Computed properties of PtPdFe2 (P4mm)

This crystal was derived from PtPdNi2 (P4mm; itself made from Pd by substitution) by replacing Ni by Fe.

VASP relaxed the cell in PBE, with PBE PAW potentials (Fe, Pd, Pt), a 500 eV cutoff, Gaussian smearing of 0.1 eV. A copy was also relaxed with the machine-learned potential PET-OMat-S.

Computing times, on virtual CPUs of a shared server
Method | k-points | One run
PBE (VASP) | 14×14×5 | 4.1 min on 1 CPU
r2SCAN (VASP) | 14×14×5 | 8.5 min on 2 CPUs
PET-OMat-S | n/a | under 1 s on 1 CPU
One run is the wall time to compute the 4-atom cell from scratch, at fixed geometry with those k-points, plus any analysis of its bands, orbitals and charges, which differs between methods.

The plasma energy is the unscreened one, from the bands' slopes on the Fermi surface, which was sampled on a fine grid of its own, and not on the k-mesh. It is not the plasmon's energy, which is shifted by transitions between bands. Among metals that have been measured, Drude fits to optical data mostly come within 10% of such values for simple and noble metals. They are up to about 40% lower for transition metals and their compounds, and lower still for strongly correlated ones. The mean over directions is a root mean square. Spin-orbit coupling can matter with Pt: in tests on metals with 5d elements, it lowered the plasma energy by 5% typically and 17% at most. Bulk PtPdFe2 was computed with parallel spins. At its relaxed geometry under PBE, the lower of two antiparallel starts ends about 15 meV per magnetic atom higher, and no other order was tried.

Property | Method and value
Formation energy (eV/atom) | PBE gives −0.086, PET-OMat-S gives −0.100
Spin moment per atom (μB) | PBE gives 1.56
Volume per atom (Å³) | PBE gives 13.89, PET-OMat-S gives 13.86
Drude plasma energy (mean over directions), in eV | PBE gives 5.86

It has no band gap in PBE, and the states at the Fermi level are mainly Fe d. The force field EAM has no result, as it relaxes the crystal to another structure.

At 0 K, PET-OMat-S finds no imaginary vibration in a supercell of 64 atoms.

data_PtPdFe2
_symmetry_space_group_name_H-M 'P4mm'
_symmetry_Int_Tables_number 99
_cell_length_a 2.722
_cell_length_b 2.722
_cell_length_c 7.499
_cell_angle_alpha 90
_cell_angle_beta 90
_cell_angle_gamma 90
loop_
_atom_site_label
_atom_site_fract_x
_atom_site_fract_y
_atom_site_fract_z
Fe1 0 0 0.5102
Fe2 0.5 0.5 0.7399
Pd1 0.5 0.5 0.2673
Pt1 0 0 0.9826